EuV6Sn6 (P6/mmm)

The starting structure is that of YV6Sn6 (P6/mmm), with Y replaced by Eu.

VASP relaxed the atoms and the lattice in PBE+U, with PBE PAW potentials (V_pv, Sn_d, Eu), a 520 eV cutoff, Gaussian smearing of 0.1 eV, U = 6 eV on Eu f and 6×6×3 k-points along the computed cell's own vectors. The spins are collinear and spin–orbit coupling is left out, so no moment has an orbital part. An atom's moment is the part within a sphere round it, so the atoms' moments needn't add up to the cell's. In a test, a search of spin orders like the one below ended with antiparallel spins for three in four known antiferromagnets, and with parallel ones for seven in eight ferromagnets.

Computing times, on virtual CPUs of a shared server
Method | k-points | Work | Runs | Total CPU time
PBE+U (VASP) | 6×6×3 | 1 cell of 13 atoms, relaxed | 6 | 25 h
A total includes any relaxation, mostly from another method's geometry, and further runs for band edges, spin states, other properties or references, whose cells and meshes can differ.

The PBE+U formation energy is against the pure elements, each relaxed by the same method, and has no fitted corrections. In a test on known compounds, such values lay typically 0.05 eV per atom from measured enthalpies, and over 0.18 in one case of ten. It doesn't show whether the crystal is stable against other compounds.

Property | Method and value
Net spin moment of the 13-atom cell | PBE+U gives 6.95 μB
Formation energy | PBE+U gives −0.134 eV/atom
Volume | PBE+U gives 19.10 Å³ per atom

In PBE+U the state given has parallel spins, and no gap or one of under 0.1 eV. Its spins started with sizes of 2.5 μB on V and 7 μB on Eu. The crystal was first relaxed from a start with the spin of Eu opposed to those of the 3d metals, and two other patterns of signs were then tried at that geometry. The first state is the one given. The nearest other had antiparallel spins that cancel, and lay 1 meV per atom of Eu above it. So small a difference leaves the true order open. The relaxation kept the symmetry of the atoms and their starting spins. Any distortions of under 0.02 Å were then averaged out.

The crystal is hexagonal (P6/mmm). Its 13-atom cell in JSON:
{"lattice_angstrom": [[5.5419, 0.0, 0.0], [-2.771, 4.7994, 0.0], [0.0, 0.0, 9.3329]], "species": ["V", "V", "V", "V", "V", "V", "Sn", "Sn", "Sn", "Sn", "Sn", "Sn", "Eu"], "fractional": [[0.5, 0.0, 0.7494], [0.0, 0.5, 0.7494], [0.5, 0.5, 0.7494], [0.5, 0.0, 0.2506], [0.0, 0.5, 0.2506], [0.5, 0.5, 0.2506], [0.0, 0.0, 0.6728], [0.0, 0.0, 0.3272], [0.3333, 0.6667, 0.5], [0.6667, 0.3333, 0.5], [0.3333, 0.6667, 0.0], [0.6667, 0.3333, 0.0], [0.0, 0.0, 0.0]]}

Spin moments in μB, in the same order of atoms:
PBE+U: −0.02 −0.02 −0.02 −0.02 −0.02 −0.02 0.00 0.00 0.00 0.00 0.00 0.00 6.67